Computed properties of AgYGaSn (Pmmm)

AgYGaSn was derived from MgYGaSn (Pmmm) by replacing Mg by Ag.

How was it computed?
Our DFT code relaxed the cell in r2SCAN, with our DFT code's soft PAW datasets, plane waves to 500 eV, Gaussian smearing of 0.1 eV. A copy was also relaxed with PBEsol (our DFT code).

Computing times, on virtual CPUs of a shared Intel Xeon server
Method | k-points | One run
r2SCAN (our DFT code) | 8×8×8 | 85 s on 1 CPU
r2SCAN (VASP) | 8×8×8 | not given
PBEsol (our DFT code) | 8×8×8 | 54 s on 1 CPU
r2SCAN+rVV10 (our DFT code) | 8×8×8 | 58 s on 1 CPU
HSE06 (our DFT code) | 7×7×7 | 1.8 min on 2 CPUs
One run is the wall time to compute the 4-atom cell from scratch, at fixed geometry with those k-points, plus any analysis of its bands, orbitals and charges, which differs between methods.

The plasma energy is the unscreened one, from the bands' slopes on the Fermi surface, which was sampled on a fine grid of its own, and not on the k-mesh. It is not the plasmon's energy, which is shifted by transitions between bands. Among metals that have been measured, Drude fits to optical data mostly come within 10% of such values for simple and noble metals. They are up to about 40% lower for transition metals and their compounds, and lower still for strongly correlated ones. The mean over directions is a root mean square. The product ρλ of resistivity and mean free path follows from the Fermi surface alone, which was sampled on a fine grid of its own, and not on the k-mesh. It assumes one mean free path λ for all electrons, and gives neither ρ nor λ by itself. The smaller it is, the less resistivity a thin film's or wire's surfaces add. As a guide to real films it is rough: among metals that have been measured, fits to resistivity against thickness match it for some, and are larger for most, at times tenfold. The mean over directions is a harmonic one.

Where are the atoms?
The crystal is orthorhombic (Pmmm). Its primitive cell in POSCAR format:
AgYGaSn
1.0
4.3241 0 0
0 4.4209 0
0 0 4.4948
Ag Ga Y Sn
1 1 1 1
Direct
0 0.5 0.5
0.5 0.5 0
0 0 0
0.5 0 0.5

What does the calculation predict?
Property | Method and value
Formation energy (eV/atom) | r2SCAN gives −0.448, PBEsol gives −0.498
Volume per atom (Å³) | r2SCAN gives 21.48, PBEsol gives 20.75
Drude plasma energy (mean over directions), in eV | r2SCAN gives 5.77, PBEsol gives 5.66
Resistivity times mean free path, ρλ (mean over directions), in 10⁻¹⁶ Ω m² | r2SCAN gives 14.1, PBEsol gives 13.5

It has no band gap in r2SCAN. It has none in HSE06 either.

What is known of its stability?
At 0 K, the machine-learned potential MACE-MPA-0 finds a vibration that is very soft or unstable.